Relaxed structures: LuGa2AlS6

Biaxial strain was applied to LuGa2AlS6 in the (0001) plane. Positive strain is tensile. The atoms and the rest of the lattice relaxed, so that the only stress is the imposed one.

LuGa2AlS6 (R3), relaxed in PBEsol (VASP):
{"group": "R3", "cell": {"a": 6.256, "c": 16.94}, "sites": [["Al", "3a", 0, 0, 0.3461], ["Ga", "3a", 0, 0, 0.1403], ["Ga", "3a", 0, 0, 0.6484], ["Lu", "3a", 0, 0, 0.8538], ["S", "9b", 0.0184, 0.6708, 0.4155], ["S", "9b", 0.0239, 0.3034, 0.2549]]}

LuGa2AlS6 (R3), +1.5% biaxial strain in the (0001) plane, relaxed in PBEsol (VASP):
{"group": "R3", "cell": {"a": 6.35, "c": 16.724}, "sites": [["Al", "3a", 0, 0, 0.3467], ["Ga", "3a", 0, 0, 0.1396], ["Ga", "3a", 0, 0, 0.647], ["Lu", "3a", 0, 0, 0.8548], ["S", "9b", 0.0185, 0.6695, 0.4159], ["S", "9b", 0.0244, 0.3027, 0.2548]]}

LuGa2AlS6 (R3), +3% biaxial strain in the (0001) plane, relaxed in PBEsol (VASP):
{"group": "R3", "cell": {"a": 6.444, "c": 16.513}, "sites": [["Al", "3a", 0, 0, 0.653], ["Ga", "3a", 0, 0, 0.3543], ["Ga", "3a", 0, 0, 0.8608], ["Lu", "3a", 0, 0, 0.1445], ["S", "9b", 0.0016, 0.6849, 0.2505], ["S", "9b", 0.0558, 0.3644, 0.412]]}

LuGa2AlS6 (R3), +4.5% biaxial strain in the (0001) plane, relaxed in PBEsol (VASP):
{"group": "R3", "cell": {"a": 6.538, "c": 16.309}, "sites": [["Al", "3a", 0, 0, 0.6529], ["Ga", "3a", 0, 0, 0.3553], ["Ga", "3a", 0, 0, 0.8611], ["Lu", "3a", 0, 0, 0.144], ["S", "9b", 0.0002, 0.6845, 0.2501], ["S", "9b", 0.0562, 0.3647, 0.4121]]}

LuGa2AlS6 (R3), +4.5% biaxial strain in the (0001) plane, other dimensions held, relaxed in PBEsol (VASP):
{"group": "R3", "cell": {"a": 6.538, "c": 16.94}, "sites": [["Al", "3a", 0, 0, 0.6549], ["Ga", "3a", 0, 0, 0.3567], ["Ga", "3a", 0, 0, 0.8654], ["Lu", "3a", 0, 0, 0.1459], ["S", "9b", 0.0014, 0.6847, 0.249], ["S", "9b", 0.0538, 0.3637, 0.41]]}
